Relaxed structures: Ge2InSbTe5

In Ge2InSbTe5, every Sb atom was replaced by Sc or Bi. Each began in the structure of Ge2InSbTe5, and the atoms and the lattice relaxed within its symmetry.

Ge2InBiTe5 (P3m1), relaxed in rev-vdW-DF2 (VASP):
{"group": "P3m1", "cell": {"a": 4.268, "c": 17.313}, "sites": [["Bi", "1c", "2/3", "1/3", 0.8873], ["Ge", "1a", 0, 0, 0.3366], ["Ge", "1a", 0, 0, 0.6579], ["In", "1b", "1/3", "2/3", 0.121], ["Te", "1a", 0, 0, 0.009], ["Te", "1b", "1/3", "2/3", 0.4187], ["Te", "1b", "1/3", "2/3", 0.7805], ["Te", "1c", "2/3", "1/3", 0.2133], ["Te", "1c", "2/3", "1/3", 0.5758]]}
